Relaxed structures: Nb4AlC3

The amount of Li in Nb4AlC3 was varied, by putting it in place of one Al atom in cells of 64 and 32 atoms. In each cell the atoms and the lattice relaxed.

Nb4AlC3 (P63/mmc), relaxed in BEEF-vdW (VASP):
{"group": "P6_3/mmc", "cell": {"a": 3.146, "c": 24.304}, "sites": [["Al", "2c", "1/3", "2/3", 0.25], ["C", "2a", 0, 0, 0], ["C", "4f", "1/3", "2/3", 0.6083], ["Nb", "4e", 0, 0, 0.157], ["Nb", "4f", "1/3", "2/3", 0.0551]]}

Li substituting for Al in Nb4AlC3 (P63/mmc), 12.5% Li, relaxed in r2SCAN (our DFT code):
{"group": "P-6m2", "cell": {"a": 6.283, "c": 24.301}, "sites": [["Al", "1f", "2/3", "1/3", 0.5], ["Al", "3j", 0.5018, 0.0036, 0], ["Al", "3k", 0.1667, 0.3335, 0.5], ["C", "2g", 0, 0, 0.3584], ["C", "2h", "1/3", "2/3", 0.2504], ["C", "2i", "2/3", "1/3", 0.1413], ["C", "6n", 0.0001, 0.5, 0.3584], ["C", "6n", 0.1669, 0.3339, 0.1418], ["C", "6n", 0.3333, 0.1667, 0.2504], ["Li", "1a", 0, 0, 0], ["Nb", "2g", 0, 0, 0.1948], ["Nb", "2h", "1/3", "2/3", 0.0931], ["Nb", "2h", "1/3", "2/3", 0.4073], ["Nb", "2i", "2/3", "1/3", 0.3053], ["Nb", "6n", 0.0003, 0.5002, 0.1951], ["Nb", "6n", 0.1666, 0.3332, 0.3052], ["Nb", "6n", 0.3333, 0.1667, 0.4074], ["Nb", "6n", 0.3341, 0.167, 0.0938]]}

Li substituting for Al in Nb4AlC3 (P63/mmc), 12.5% Li, relaxed in PBEsol (our DFT code):
{"group": "P-6m2", "cell": {"a": 6.241, "c": 24.152}, "sites": [["Al", "1f", "2/3", "1/3", 0.5], ["Al", "3j", 0.5012, 0.0024, 0], ["Al", "3k", 0.1667, 0.3334, 0.5], ["C", "2g", 0, 0, 0.3583], ["C", "2h", "1/3", "2/3", 0.2503], ["C", "2i", "2/3", "1/3", 0.1413], ["C", "6n", 0.0001, 0.5, 0.3583], ["C", "6n", 0.1669, 0.3338, 0.1417], ["C", "6n", 0.3333, 0.1667, 0.2504], ["Li", "1a", 0, 0, 0], ["Nb", "2g", 0, 0, 0.1949], ["Nb", "2h", "1/3", "2/3", 0.0933], ["Nb", "2h", "1/3", "2/3", 0.4071], ["Nb", "2i", "2/3", "1/3", 0.3052], ["Nb", "6n", 0.0003, 0.5002, 0.1952], ["Nb", "6n", 0.1666, 0.3332, 0.3051], ["Nb", "6n", 0.3333, 0.1667, 0.4072], ["Nb", "6n", 0.3341, 0.1671, 0.0939]]}

Li substituting for Al in Nb4AlC3 (P63/mmc), 12.5% Li, relaxed in BEEF-vdW (VASP):
{"group": "P-6m2", "cell": {"a": 6.29, "c": 24.325}, "sites": [["Al", "1f", "2/3", "1/3", 0.5], ["Al", "3j", 0.5013, 0.0026, 0], ["Al", "3k", 0.1667, 0.3334, 0.5], ["C", "2g", 0, 0, 0.3583], ["C", "2h", "1/3", "2/3", 0.2503], ["C", "2i", "2/3", "1/3", 0.1411], ["C", "6n", 0.0001, 0.5, 0.3583], ["C", "6n", 0.1669, 0.3338, 0.1416], ["C", "6n", 0.3334, 0.1667, 0.2503], ["Li", "1a", 0, 0, 0], ["Nb", "2g", 0, 0, 0.1948], ["Nb", "2h", "1/3", "2/3", 0.0931], ["Nb", "2h", "1/3", "2/3", 0.4072], ["Nb", "2i", "2/3", "1/3", 0.3052], ["Nb", "6n", 0.0003, 0.5002, 0.1951], ["Nb", "6n", 0.1666, 0.3332, 0.3051], ["Nb", "6n", 0.3333, 0.1667, 0.4073], ["Nb", "6n", 0.3339, 0.167, 0.0936]]}

Li substituting for Al in Nb4AlC3 (P63/mmc), 12.5% Li, relaxed in r2SCAN+SOC (our DFT code):
{"group": "P-6m2", "cell": {"a": 6.283, "c": 24.302}, "sites": [["Al", "1f", "2/3", "1/3", 0.5], ["Al", "3j", 0.5017, 0.0035, 0], ["Al", "3k", 0.1667, 0.3335, 0.5], ["C", "2g", 0, 0, 0.3584], ["C", "2h", "1/3", "2/3", 0.2504], ["C", "2i", "2/3", "1/3", 0.1413], ["C", "6n", 0.0001, 0.5, 0.3584], ["C", "6n", 0.1669, 0.3338, 0.1418], ["C", "6n", "1/3", "1/6", 0.2504], ["Li", "1a", 0, 0, 0], ["Nb", "2g", 0, 0, 0.1948], ["Nb", "2h", "1/3", "2/3", 0.0931], ["Nb", "2h", "1/3", "2/3", 0.4073], ["Nb", "2i", "2/3", "1/3", 0.3053], ["Nb", "6n", 0.0003, 0.5002, 0.1952], ["Nb", "6n", 0.1666, 0.3332, 0.3052], ["Nb", "6n", 0.3333, 0.1667, 0.4074], ["Nb", "6n", 0.3341, 0.1671, 0.0938]]}

Li substituting for Al in Nb4AlC3 (P63/mmc), 12.5% Li, relaxed in HSE06 (our DFT code):
{"group": "P-6m2", "cell": {"a": 6.248, "c": 24.175}, "sites": [["Al", "1f", "2/3", "1/3", 0.5], ["Al", "3j", 0.5007, 0.0013, 0], ["Al", "3k", 0.1667, 0.3335, 0.5], ["C", "2g", 0, 0, 0.3581], ["C", "2h", "1/3", "2/3", 0.2504], ["C", "2i", "2/3", "1/3", 0.1415], ["C", "6n", 0.0001, 0.5, 0.3581], ["C", "6n", 0.1668, 0.3335, 0.1421], ["C", "6n", 0.3333, 0.1667, 0.2505], ["Li", "1a", 0, 0, 0], ["Nb", "2g", 0, 0, 0.1948], ["Nb", "2h", "1/3", "2/3", 0.0937], ["Nb", "2h", "1/3", "2/3", 0.4069], ["Nb", "2i", "2/3", "1/3", 0.3053], ["Nb", "6n", 0.0002, 0.5001, 0.1952], ["Nb", "6n", 0.1667, 0.3333, 0.3052], ["Nb", "6n", 0.3333, 0.1667, 0.407], ["Nb", "6n", 0.334, 0.167, 0.0941]]}

Li substituting for Al in Nb4AlC3 (P63/mmc), 25% Li, relaxed in r2SCAN (our DFT code):
{"group": "P-6m2", "cell": {"a": 3.14, "c": 49.226}, "sites": [["Al", "1b", 0, 0, 0.5], ["Al", "2h", "1/3", "2/3", 0.2533], ["C", "2g", 0, 0, 0.1833], ["C", "2g", 0, 0, 0.3232], ["C", "2h", "1/3", "2/3", 0.0761], ["C", "2h", "1/3", "2/3", 0.4301], ["C", "2i", "2/3", "1/3", 0.1301], ["C", "2i", "2/3", "1/3", 0.3767], ["Li", "1a", 0, 0, 0], ["Nb", "2g", 0, 0, 0.1029], ["Nb", "2g", 0, 0, 0.4038], ["Nb", "2h", "1/3", "2/3", 0.157], ["Nb", "2h", "1/3", "2/3", 0.3494], ["Nb", "2i", "2/3", "1/3", 0.0528], ["Nb", "2i", "2/3", "1/3", 0.2076], ["Nb", "2i", "2/3", "1/3", 0.2992], ["Nb", "2i", "2/3", "1/3", 0.4541]]}

Li substituting for Al in Nb4AlC3 (P63/mmc), 25% Li, relaxed in PBEsol (our DFT code):
{"group": "P-6m2", "cell": {"a": 3.12, "c": 48.846}, "sites": [["Al", "1b", 0, 0, 0.5], ["Al", "2h", "1/3", "2/3", 0.2529], ["C", "2g", 0, 0, 0.1828], ["C", "2g", 0, 0, 0.3229], ["C", "2h", "1/3", "2/3", 0.0754], ["C", "2h", "1/3", "2/3", 0.4299], ["C", "2i", "2/3", "1/3", 0.1295], ["C", "2i", "2/3", "1/3", 0.3764], ["Li", "1a", 0, 0, 0], ["Nb", "2g", 0, 0, 0.1023], ["Nb", "2g", 0, 0, 0.4036], ["Nb", "2h", "1/3", "2/3", 0.1564], ["Nb", "2h", "1/3", "2/3", 0.3492], ["Nb", "2i", "2/3", "1/3", 0.0522], ["Nb", "2i", "2/3", "1/3", 0.207], ["Nb", "2i", "2/3", "1/3", 0.299], ["Nb", "2i", "2/3", "1/3", 0.4539]]}

Li substituting for Al in Nb4AlC3 (P63/mmc), 25% Li, relaxed in BEEF-vdW (VASP):
{"group": "P-6m2", "cell": {"a": 3.144, "c": 49.167}, "sites": [["Al", "1b", 0, 0, 0.5], ["Al", "2h", "1/3", "2/3", 0.2527], ["C", "2g", 0, 0, 0.1826], ["C", "2g", 0, 0, 0.3228], ["C", "2h", "1/3", "2/3", 0.075], ["C", "2h", "1/3", "2/3", 0.43], ["C", "2i", "2/3", "1/3", 0.1293], ["C", "2i", "2/3", "1/3", 0.3764], ["Li", "1a", 0, 0, 0], ["Nb", "2g", 0, 0, 0.102], ["Nb", "2g", 0, 0, 0.4036], ["Nb", "2h", "1/3", "2/3", 0.1562], ["Nb", "2h", "1/3", "2/3", 0.3491], ["Nb", "2i", "2/3", "1/3", 0.0517], ["Nb", "2i", "2/3", "1/3", 0.2069], ["Nb", "2i", "2/3", "1/3", 0.2988], ["Nb", "2i", "2/3", "1/3", 0.454]]}

Li substituting for Al in Nb4AlC3 (P63/mmc), 25% Li, relaxed in r2SCAN+SOC (our DFT code):
{"group": "P-6m2", "cell": {"a": 3.14, "c": 49.229}, "sites": [["Al", "1b", 0, 0, 0.5], ["Al", "2h", "1/3", "2/3", 0.2533], ["C", "2g", 0, 0, 0.1834], ["C", "2g", 0, 0, 0.3232], ["C", "2h", "1/3", "2/3", 0.0761], ["C", "2h", "1/3", "2/3", 0.4301], ["C", "2i", "2/3", "1/3", 0.1302], ["C", "2i", "2/3", "1/3", 0.3767], ["Li", "1a", 0, 0, 0], ["Nb", "2g", 0, 0, 0.1029], ["Nb", "2g", 0, 0, 0.4039], ["Nb", "2h", "1/3", "2/3", 0.157], ["Nb", "2h", "1/3", "2/3", 0.3494], ["Nb", "2i", "2/3", "1/3", 0.0528], ["Nb", "2i", "2/3", "1/3", 0.2077], ["Nb", "2i", "2/3", "1/3", 0.2992], ["Nb", "2i", "2/3", "1/3", 0.4541]]}

Li substituting for Al in Nb4AlC3 (P63/mmc), 25% Li, relaxed in HSE06 (our DFT code):
{"group": "P-6m2", "cell": {"a": 3.122, "c": 49.012}, "sites": [["Al", "1b", 0, 0, 0.5], ["Al", "2h", "1/3", "2/3", 0.2535], ["C", "2g", 0, 0, 0.1834], ["C", "2g", 0, 0, 0.3235], ["C", "2h", "1/3", "2/3", 0.0764], ["C", "2h", "1/3", "2/3", 0.43], ["C", "2i", "2/3", "1/3", 0.1302], ["C", "2i", "2/3", "1/3", 0.3767], ["Li", "1a", 0, 0, 0], ["Nb", "2g", 0, 0, 0.103], ["Nb", "2g", 0, 0, 0.4039], ["Nb", "2h", "1/3", "2/3", 0.1571], ["Nb", "2h", "1/3", "2/3", 0.3496], ["Nb", "2i", "2/3", "1/3", 0.0531], ["Nb", "2i", "2/3", "1/3", 0.2075], ["Nb", "2i", "2/3", "1/3", 0.2995], ["Nb", "2i", "2/3", "1/3", 0.4539]]}
